Computed properties of Pb2HgSSe2 (I4mm)

This crystal was derived from Pb2CdSSe2 (I4mm; itself made from PbSe by substitution) by replacing Cd by Hg.

We optimised the atoms and lattice with plane-wave r2SCAN in VASP, keeping the symmetry. For comparison we relaxed it with PBEsol (VASP) and the machine-learned potential PET-OMAD-S.

Computing times, on virtual CPUs of a shared Intel Xeon server
Method | k-points | One run
r2SCAN (VASP) | 9×9×9 | not given
r2SCAN (GPAW) | 9×9×9 | 13 min on 8 CPUs
PBEsol (VASP) | 9×9×9 | not given
v2-sregTM (VASP) | 9×9×9 | not given
HSE06 (VASP) | 8×8×8 | not given
PET-OMAD-S | n/a | under 1 s on 1 CPU
One run is the wall time to compute the 6-atom cell from scratch, at fixed geometry with those k-points, plus any analysis of its bands, orbitals and charges, which differs between methods. HSE06 (VASP) takes its exact exchange from every second k-point along each axis.

A machine-learned potential finds that this structure, once disturbed, distorts and gains at least 37 meV per atom. The formation energy's elemental references include the S8 molecule. The density of states is a broadened average over interpolated bands, and can be 20% or more from the value at the Fermi level itself.

The crystal is tetragonal (I4mm). Its primitive cell in JSON:
{"lattice_angstrom": [[-4.2648, 0.0, 0.0], [0.0, -4.2648, 0.0], [-2.1324, 2.1324, 8.8441]], "species": ["S", "Se", "Se", "Hg", "Pb", "Pb"], "fractional": [[0.49, 0.51, 0.02], [0.8326, 0.1674, 0.3348], [0.1772, 0.8228, 0.6456], [0.3373, 0.6627, 0.3254], [0.9959, 0.0041, 0.0082], [0.667, 0.333, 0.6661]]}

At 0 K, PET-OMAD-S finds it unstable, with imaginary vibration in a supercell of 24 atoms (down to 66i cm⁻¹).

Formation energy (eV/atom): r2SCAN gives −0.454, PBEsol gives −0.361, PET-OMAD-S gives −0.367
Volume per atom (Å³): r2SCAN gives 26.81, PBEsol gives 25.72, PET-OMAD-S gives 25.63
Bulk modulus (GPa): PET-OMAD-S gives 54
Density of states at E_F (states/eV per atom): r2SCAN gives 0.13, PBEsol gives 0.20

It has no band gap in r2SCAN. It has none in HSE06 either.